Relaxed structures: NiPtO4

A uniaxial stress strained NiPtO4 along [0001]. Positive strain is tensile. The atoms and the rest of the lattice relaxed, so that the only stress is the imposed one.

NiPtO4 (P-3m1), relaxed in r2SCAN+rVV10:
{"group": "P-3m1", "cell": {"a": 2.963, "c": 25.15}, "sites": [["Ni", "1b", 0, 0, 0.5], ["Ni", "2c", 0, 0, 0.3402], ["O", "2d", "1/3", "2/3", 0.0413], ["O", "2d", "1/3", "2/3", 0.2147], ["O", "2d", "1/3", "2/3", 0.3745], ["O", "2d", "1/3", "2/3", 0.5343], ["O", "2d", "1/3", "2/3", 0.6941], ["O", "2d", "1/3", "2/3", 0.8677], ["Pt", "1a", 0, 0, 0], ["Pt", "2c", 0, 0, 0.1735]]}

NiPtO4 (P-3m1), relaxed in rVV10:
{"group": "P-3m1", "cell": {"a": 3.037, "c": 24.983}, "sites": [["Ni", "1b", 0, 0, 0.5], ["Ni", "2c", 0, 0, 0.3405], ["O", "2d", "1/3", "2/3", 0.0418], ["O", "2d", "1/3", "2/3", 0.2153], ["O", "2d", "1/3", "2/3", 0.3752], ["O", "2d", "1/3", "2/3", 0.5348], ["O", "2d", "1/3", "2/3", 0.6944], ["O", "2d", "1/3", "2/3", 0.8682], ["Pt", "1a", 0, 0, 0], ["Pt", "2c", 0, 0, 0.1736]]}

NiPtO4 (P-3m1), -1% uniaxial strain along [0001], relaxed in r2SCAN+rVV10:
{"group": "P-3m1", "cell": {"a": 2.965, "c": 24.893}, "sites": [["Ni", "1b", 0, 0, 0.5], ["Ni", "2c", 0, 0, 0.3404], ["O", "2d", "1/3", "2/3", 0.0416], ["O", "2d", "1/3", "2/3", 0.2152], ["O", "2d", "1/3", "2/3", 0.3749], ["O", "2d", "1/3", "2/3", 0.5345], ["O", "2d", "1/3", "2/3", 0.6942], ["O", "2d", "1/3", "2/3", 0.8679], ["Pt", "1a", 0, 0, 0], ["Pt", "2c", 0, 0, 0.1737]]}

NiPtO4 (P-3m1), -1% uniaxial strain along [0001], relaxed in rVV10:
{"group": "P-3m1", "cell": {"a": 3.039, "c": 24.734}, "sites": [["Ni", "1b", 0, 0, 0.5], ["Ni", "2c", 0, 0, 0.3407], ["O", "2d", "1/3", "2/3", 0.0421], ["O", "2d", "1/3", "2/3", 0.2158], ["O", "2d", "1/3", "2/3", 0.3757], ["O", "2d", "1/3", "2/3", 0.535], ["O", "2d", "1/3", "2/3", 0.6944], ["O", "2d", "1/3", "2/3", 0.8683], ["Pt", "1a", 0, 0, 0], ["Pt", "2c", 0, 0, 0.1738]]}

NiPtO4 (P-3m1), -2% uniaxial strain along [0001], relaxed in r2SCAN+rVV10:
{"group": "P-3m1", "cell": {"a": 2.968, "c": 24.641}, "sites": [["Ni", "1b", 0, 0, 0.5], ["Ni", "2c", 0, 0, 0.3405], ["O", "2d", "1/3", "2/3", 0.0419], ["O", "2d", "1/3", "2/3", 0.2155], ["O", "2d", "1/3", "2/3", 0.3753], ["O", "2d", "1/3", "2/3", 0.5348], ["O", "2d", "1/3", "2/3", 0.6944], ["O", "2d", "1/3", "2/3", 0.8682], ["Pt", "1a", 0, 0, 0], ["Pt", "2c", 0, 0, 0.1737]]}

NiPtO4 (P-3m1), -2% uniaxial strain along [0001], relaxed in rVV10:
{"group": "P-3m1", "cell": {"a": 3.042, "c": 24.484}, "sites": [["Ni", "1b", 0, 0, 0.5], ["Ni", "2c", 0, 0, 0.3408], ["O", "2d", "1/3", "2/3", 0.0423], ["O", "2d", "1/3", "2/3", 0.2161], ["O", "2d", "1/3", "2/3", 0.3761], ["O", "2d", "1/3", "2/3", 0.5353], ["O", "2d", "1/3", "2/3", 0.6945], ["O", "2d", "1/3", "2/3", 0.8685], ["Pt", "1a", 0, 0, 0], ["Pt", "2c", 0, 0, 0.1738]]}

NiPtO4 (P-3m1), -3% uniaxial strain along [0001], relaxed in r2SCAN+rVV10:
{"group": "P-3m1", "cell": {"a": 2.971, "c": 24.39}, "sites": [["Ni", "1b", 0, 0, 0.5], ["Ni", "2c", 0, 0, 0.3406], ["O", "2d", "1/3", "2/3", 0.0421], ["O", "2d", "1/3", "2/3", 0.2159], ["O", "2d", "1/3", "2/3", 0.3756], ["O", "2d", "1/3", "2/3", 0.5351], ["O", "2d", "1/3", "2/3", 0.6946], ["O", "2d", "1/3", "2/3", 0.8684], ["Pt", "1a", 0, 0, 0], ["Pt", "2c", 0, 0, 0.1738]]}

NiPtO4 (P-3m1), -3% uniaxial strain along [0001], relaxed in rVV10:
{"group": "P-3m1", "cell": {"a": 3.046, "c": 24.235}, "sites": [["Ni", "1b", 0, 0, 0.5], ["Ni", "2c", 0, 0, 0.3409], ["O", "2d", "1/3", "2/3", 0.0426], ["O", "2d", "1/3", "2/3", 0.2165], ["O", "2d", "1/3", "2/3", 0.3764], ["O", "2d", "1/3", "2/3", 0.5355], ["O", "2d", "1/3", "2/3", 0.6947], ["O", "2d", "1/3", "2/3", 0.8687], ["Pt", "1a", 0, 0, 0], ["Pt", "2c", 0, 0, 0.1739]]}

NiPtO4 (P-3m1), -3% uniaxial strain along [0001], other dimensions held, relaxed in r2SCAN+rVV10:
{"group": "P-3m1", "cell": {"a": 2.963, "c": 24.39}, "sites": [["Ni", "1b", 0, 0, 0.5], ["Ni", "2c", 0, 0, 0.3407], ["O", "2d", "1/3", "2/3", 0.0423], ["O", "2d", "1/3", "2/3", 0.2163], ["O", "2d", "1/3", "2/3", 0.3759], ["O", "2d", "1/3", "2/3", 0.5352], ["O", "2d", "1/3", "2/3", 0.6945], ["O", "2d", "1/3", "2/3", 0.8684], ["Pt", "1a", 0, 0, 0], ["Pt", "2c", 0, 0, 0.174]]}

NiPtO4 (P-3m1), -3% uniaxial strain along [0001], other dimensions held, relaxed in rVV10:
{"group": "P-3m1", "cell": {"a": 3.037, "c": 24.235}, "sites": [["Ni", "1b", 0, 0, 0.5], ["Ni", "2c", 0, 0, 0.341], ["O", "2d", "1/3", "2/3", 0.0428], ["O", "2d", "1/3", "2/3", 0.2168], ["O", "2d", "1/3", "2/3", 0.3766], ["O", "2d", "1/3", "2/3", 0.5356], ["O", "2d", "1/3", "2/3", 0.6947], ["O", "2d", "1/3", "2/3", 0.8688], ["Pt", "1a", 0, 0, 0], ["Pt", "2c", 0, 0, 0.174]]}
